Relaxed structures: C14H12F4I2N2

In C14H12F4I2N2, every I atom was replaced by Cl, Br or At. Each began in the structure of C14H12F4I2N2, and the atoms and the lattice relaxed within its symmetry.

C14H12F4I2N2 (P21/c), relaxed in rVV10 (our DFT code) (doubtful: two programs disagree under rVV10):
{"group": "P2_1/c", "cell": {"a": 11.074, "b": 5.551, "c": 13.298, "beta": 105.47}, "sites": [["C", "4e", 0.0169, 0.157, 0.0808], ["C", "4e", 0.039, 0.1638, 0.6684], ["C", "4e", 0.1017, 0.5343, 0.5829], ["C", "4e", 0.2138, 0.5686, 0.6745], ["C", "4e", 0.4099, 0.1837, 0.9972], ["C", "4e", 0.411, 0.0516, 0.9083], ["C", "4e", 0.4994, 0.6285, 0.4107], ["F", "4e", 0.3233, 0.0937, 0.8167], ["F", "4e", 0.4943, 0.7469, 0.8216], ["H", "4e", 0.031, 0.5203, 0.8511], ["H", "4e", 0.0348, 0.2481, 0.7422], ["H", "4e", 0.1325, 0.0832, 0.6824], ["H", "4e", 0.1866, 0.5792, 0.7481], ["H", "4e", 0.2652, 0.7323, 0.6662], ["H", "4e", 0.2783, 0.0853, 0.1829], ["I", "4e", 0.2739, 0.0432, 0.4946], ["N", "4e", 0.0835, 0.6876, 0.5016]]}

C14H12F4I2N2 (P21/c), relaxed in r2SCAN+D3(BJ) (our DFT code) (doubtful: two programs disagree under rVV10):
{"group": "P2_1/c", "cell": {"a": 11.123, "b": 5.551, "c": 13.392, "beta": 105.76}, "sites": [["C", "4e", 0.017, 0.1566, 0.0794], ["C", "4e", 0.0393, 0.1656, 0.666], ["C", "4e", 0.1, 0.5356, 0.5822], ["C", "4e", 0.2104, 0.5711, 0.6735], ["C", "4e", 0.4101, 0.181, 0.9975], ["C", "4e", 0.4116, 0.052, 0.9091], ["C", "4e", 0.4999, 0.6255, 0.4112], ["F", "4e", 0.3258, 0.0945, 0.8194], ["F", "4e", 0.495, 0.7455, 0.3237], ["H", "4e", 0.0298, 0.523, 0.8537], ["H", "4e", 0.0354, 0.2492, 0.7388], ["H", "4e", 0.132, 0.0859, 0.6798], ["H", "4e", 0.183, 0.5833, 0.7457], ["H", "4e", 0.2612, 0.7332, 0.6649], ["H", "4e", 0.2739, 0.0823, 0.1827], ["I", "4e", 0.2767, 0.0507, 0.4946], ["N", "4e", 0.0818, 0.6886, 0.5024]]}

C14H12F4I2N2 (P21/c), relaxed in LDA (CP2K):
{"group": "P2_1/c", "cell": {"a": 10.754, "b": 5.411, "c": 13.096, "beta": 105.2}, "sites": [["C", "4e", 0.0167, 0.1595, 0.0815], ["C", "4e", 0.0393, 0.1604, 0.6692], ["C", "4e", 0.1032, 0.5349, 0.5837], ["C", "4e", 0.2158, 0.5676, 0.6757], ["C", "4e", 0.4082, 0.1862, 0.9974], ["C", "4e", 0.4109, 0.0556, 0.9074], ["C", "4e", 0.4988, 0.1276, 0.0904], ["F", "4e", 0.324, 0.1011, 0.8153], ["F", "4e", 0.498, 0.7493, 0.3199], ["H", "4e", 0.0325, 0.5118, 0.85], ["H", "4e", 0.0352, 0.2475, 0.7443], ["H", "4e", 0.1362, 0.0783, 0.6835], ["H", "4e", 0.1871, 0.5776, 0.7505], ["H", "4e", 0.2708, 0.7344, 0.6684], ["H", "4e", 0.2815, 0.0924, 0.1847], ["I", "4e", 0.2688, 0.0358, 0.4955], ["N", "4e", 0.0849, 0.69, 0.5017]]}

C14H12F4Br2N2 (P21/c), relaxed in rVV10 (our DFT code) (doubtful: two programs disagree under rVV10):
{"group": "P2_1/c", "cell": {"a": 10.56, "b": 5.427, "c": 13.25, "beta": 103.29}, "sites": [["Br", "4e", 0.2809, 0.0554, 0.4935], ["C", "4e", 0.0147, 0.1638, 0.0791], ["C", "4e", 0.0334, 0.1496, 0.6647], ["C", "4e", 0.1046, 0.5298, 0.581], ["C", "4e", 0.2202, 0.5611, 0.6704], ["C", "4e", 0.4057, 0.0424, 0.9102], ["C", "4e", 0.4071, 0.1895, 0.9968], ["C", "4e", 0.4972, 0.6443, 0.4131], ["F", "4e", 0.3132, 0.0767, 0.8217], ["F", "4e", 0.4906, 0.7157, 0.8272], ["H", "4e", 0.028, 0.2333, 0.7391], ["H", "4e", 0.041, 0.5063, 0.8551], ["H", "4e", 0.1297, 0.0633, 0.6763], ["H", "4e", 0.1902, 0.5804, 0.7441], ["H", "4e", 0.2768, 0.7235, 0.6594], ["H", "4e", 0.284, 0.1013, 0.1794], ["N", "4e", 0.0887, 0.6898, 0.5014]]}

C14H12F4Br2N2 (P21/c), relaxed in LDA (CP2K):
{"group": "P2_1/c", "cell": {"a": 10.286, "b": 5.297, "c": 12.896, "beta": 102.34}, "sites": [["Br", "4e", 0.2771, 0.0488, 0.4944], ["C", "4e", 0.0145, 0.1688, 0.0796], ["C", "4e", 0.0335, 0.1402, 0.665], ["C", "4e", 0.1065, 0.5264, 0.5812], ["C", "4e", 0.2227, 0.5532, 0.6705], ["C", "4e", 0.4036, 0.0382, 0.9098], ["C", "4e", 0.4056, 0.1918, 0.9969], ["C", "4e", 0.4968, 0.6509, 0.4128], ["F", "4e", 0.3096, 0.0671, 0.8215], ["F", "4e", 0.4901, 0.7039, 0.827], ["H", "4e", 0.0311, 0.224, 0.7428], ["H", "4e", 0.0443, 0.0043, 0.3543], ["H", "4e", 0.1312, 0.0477, 0.6738], ["H", "4e", 0.1921, 0.5828, 0.7466], ["H", "4e", 0.2835, 0.1201, 0.1815], ["H", "4e", 0.2858, 0.7122, 0.6576], ["N", "4e", 0.0903, 0.6907, 0.5011]]}

C14H12F4At2N2 (P21/c), relaxed in rVV10 (our DFT code) (doubtful: two programs disagree under rVV10):
{"group": "P2_1/c", "cell": {"a": 11.253, "b": 5.58, "c": 13.451, "beta": 106.79}, "sites": [["At", "4e", 0.2687, 0.0327, 0.495], ["C", "4e", 0.0174, 0.1531, 0.0814], ["C", "4e", 0.0407, 0.1725, 0.6699], ["C", "4e", 0.1016, 0.536, 0.5832], ["C", "4e", 0.2131, 0.571, 0.6755], ["C", "4e", 0.4109, 0.1818, 0.9971], ["C", "4e", 0.4116, 0.0545, 0.9083], ["C", "4e", 0.4992, 0.6239, 0.4108], ["F", "4e", 0.3239, 0.0998, 0.8163], ["F", "4e", 0.4937, 0.7441, 0.3213], ["H", "4e", 0.028, 0.5283, 0.849], ["H", "4e", 0.0368, 0.2406, 0.2422], ["H", "4e", 0.1337, 0.0937, 0.6857], ["H", "4e", 0.1871, 0.5796, 0.7481], ["H", "4e", 0.2634, 0.7348, 0.6685], ["H", "4e", 0.2775, 0.081, 0.1841], ["N", "4e", 0.0829, 0.6853, 0.5013]]}

C14H12F4At2N2 (P21/c), relaxed in r2SCAN+D3(BJ) (our DFT code) (doubtful: two programs disagree under rVV10):
{"group": "P2_1/c", "cell": {"a": 11.282, "b": 5.566, "c": 13.585, "beta": 107.1}, "sites": [["At", "4e", 0.2703, 0.041, 0.4955], ["C", "4e", 0.0172, 0.1524, 0.08], ["C", "4e", 0.0406, 0.1742, 0.6672], ["C", "4e", 0.0998, 0.5382, 0.5826], ["C", "4e", 0.21, 0.5743, 0.6741], ["C", "4e", 0.4108, 0.18, 0.9976], ["C", "4e", 0.4122, 0.0563, 0.9095], ["C", "4e", 0.4997, 0.6202, 0.4115], ["F", "4e", 0.3267, 0.1026, 0.8195], ["F", "4e", 0.4943, 0.735, 0.3235], ["H", "4e", 0.0272, 0.5301, 0.8519], ["H", "4e", 0.0365, 0.2388, 0.2382], ["H", "4e", 0.1332, 0.0967, 0.6834], ["H", "4e", 0.1835, 0.5821, 0.7451], ["H", "4e", 0.2592, 0.7381, 0.6673], ["H", "4e", 0.2744, 0.0763, 0.1832], ["N", "4e", 0.0813, 0.6868, 0.5022]]}

C14H12F4At2N2 (P21/c), relaxed in LDA (CP2K):
{"group": "P2_1/c", "cell": {"a": 10.929, "b": 5.482, "c": 13.226, "beta": 106.54}, "sites": [["At", "4e", 0.2656, 0.028, 0.4966], ["C", "4e", 0.0174, 0.1547, 0.082], ["C", "4e", 0.0411, 0.1715, 0.6708], ["C", "4e", 0.103, 0.5365, 0.5842], ["C", "4e", 0.2151, 0.57, 0.6768], ["C", "4e", 0.4096, 0.1832, 0.9978], ["C", "4e", 0.4117, 0.0599, 0.9075], ["C", "4e", 0.4993, 0.1204, 0.0907], ["F", "4e", 0.3253, 0.1101, 0.815], ["F", "4e", 0.4969, 0.7347, 0.3188], ["H", "4e", 0.0287, 0.5226, 0.8481], ["H", "4e", 0.0363, 0.2399, 0.2445], ["H", "4e", 0.1378, 0.0935, 0.6877], ["H", "4e", 0.1879, 0.5734, 0.751], ["H", "4e", 0.2675, 0.738, 0.6716], ["H", "4e", 0.2822, 0.0844, 0.1852], ["N", "4e", 0.084, 0.6867, 0.5016]]}
